Relaxed structures: Zn4WO7

Biaxial strain was applied to Zn4WO7 in the (111) plane. Positive strain is tensile. The atoms and the rest of the lattice relaxed, so that the only stress is the imposed one.

Zn4WO7 (F-43m), relaxed in LDA (GPAW):
{"group": "F-43m", "cell": {"a": 8.402}, "sites": [["O", "4d", 0.25, 0.25, 0.75], ["O", "24f", 0, 0, 0.2283], ["W", "4a", 0, 0, 0], ["Zn", "16e", 0.1222, 0.1222, 0.6222]]}

Zn4WO7 (F-43m), -2% biaxial strain in the (111) plane, relaxed in LDA (GPAW):
{"group": "R3m", "cell": {"a": 5.822, "c": 14.867}, "sites": [["O", "3a", 0, 0, 0.7508], ["O", "9b", 0.0257, 0.5128, 0.7399], ["O", "9b", 0.1802, 0.3605, 0.5892], ["W", "3a", 0, 0, 0.9991], ["Zn", "3a", 0, 0, 0.6262], ["Zn", "9b", 0.0097, 0.5049, 0.1288]]}

Zn4WO7 (F-43m), -1% biaxial strain in the (111) plane, relaxed in LDA (GPAW):
{"group": "R3m", "cell": {"a": 5.881, "c": 14.709}, "sites": [["O", "3a", 0, 0, 0.7503], ["O", "9b", 0.0275, 0.5137, 0.7414], ["O", "9b", 0.1807, 0.3615, 0.5899], ["W", "3a", 0, 0, 0.9996], ["Zn", "3a", 0, 0, 0.6241], ["Zn", "9b", 0.0085, 0.5043, 0.1274]]}

Zn4WO7 (F-43m), +1% biaxial strain in the (111) plane, relaxed in LDA (GPAW):
{"group": "R3m", "cell": {"a": 6.0, "c": 14.399}, "sites": [["O", "3a", 0, 0, 0.2501], ["O", "9b", 0.0298, 0.5149, 0.7421], ["O", "9b", 0.1818, 0.3636, 0.5893], ["W", "3a", 0, 0, 0.9996], ["Zn", "3a", 0, 0, 0.3795], ["Zn", "9b", 0.1701, 0.3401, 0.2088]]}

Zn4WO7 (F-43m), +2% biaxial strain in the (111) plane, relaxed in LDA (GPAW):
{"group": "R3m", "cell": {"a": 6.059, "c": 14.253}, "sites": [["O", "3a", 0, 0, 0.7497], ["O", "9b", 0.0313, 0.5156, 0.7452], ["O", "9b", 0.182, 0.364, 0.5918], ["W", "3a", 0, 0, 0.0008], ["Zn", "3a", 0, 0, 0.619], ["Zn", "9b", 0.0061, 0.503, 0.1232]]}

Zn4WO7 (F-43m), +2% biaxial strain in the (111) plane, other dimensions held, relaxed in LDA (GPAW):
{"group": "R3m", "cell": {"a": 6.059, "c": 14.551}, "sites": [["O", "3a", 0, 0, 0.7499], ["O", "9b", 0.0311, 0.5156, 0.7436], ["O", "9b", 0.1821, 0.3642, 0.5914], ["W", "3a", 0, 0, 0.0004], ["Zn", "3a", 0, 0, 0.6211], ["Zn", "9b", 0.0057, 0.5028, 0.1245]]}
